Relaxed structures: Sn3Se4

In Sn3Se4, a fraction x of the Sn atoms was replaced by Pb. Every composition used one cell of 14 atoms with 6 of these sites, and the atoms and the lattice relaxed.

Sn3Se4 (C2/m), relaxed in rVV10:
{"group": "C2/m", "cell": {"a": 7.183, "b": 4.164, "c": 13.373, "beta": 101.71}, "sites": [["Se", "4i", 0.1176, 0.5, 0.8696], ["Se", "4i", 0.1491, 0, 0.3968], ["Sn", "2a", 0, 0, 0], ["Sn", "4i", 0.2275, 0, 0.7166]]}

SnPb5Se8 (C2/m), unstable to distortion according to a learned potential, relaxed in r2SCAN+rVV10:
{"group": "C2/m", "cell": {"a": 25.527, "b": 4.4, "c": 7.469, "beta": 103.92}, "sites": [["Pb", "2a", 0, 0, 0], ["Pb", "4i", 0.1405, 0.5, 0.9269], ["Pb", "4i", 0.1438, 0, 0.431], ["Se", "4i", 0.0668, 0, 0.7083], ["Se", "4i", 0.069, 0.5, 0.2257], ["Se", "4i", 0.2052, 0, 0.1362], ["Se", "4i", 0.2073, 0.5, 0.6496], ["Sn", "2d", 0, 0.5, 0.5]]}

Pb3Se4 (C2/m), relaxed in rVV10:
{"group": "C2/m", "cell": {"a": 7.618, "b": 4.541, "c": 12.617, "beta": 92.5}, "sites": [["Pb", "2a", 0, 0, 0], ["Pb", "4i", 0.2107, 0.5, 0.2855], ["Se", "4i", 0.0602, 0, 0.4118], ["Se", "4i", 0.151, 0.5, 0.8597]]}

Pb3Se4 (C2/m), relaxed in r2SCAN+rVV10:
{"group": "C2/m", "cell": {"a": 7.5, "b": 4.467, "c": 12.389, "beta": 92.71}, "sites": [["Pb", "2a", 0, 0, 0], ["Pb", "4i", 0.2124, 0.5, 0.2855], ["Se", "4i", 0.0621, 0, 0.4132], ["Se", "4i", 0.1504, 0.5, 0.8593]]}
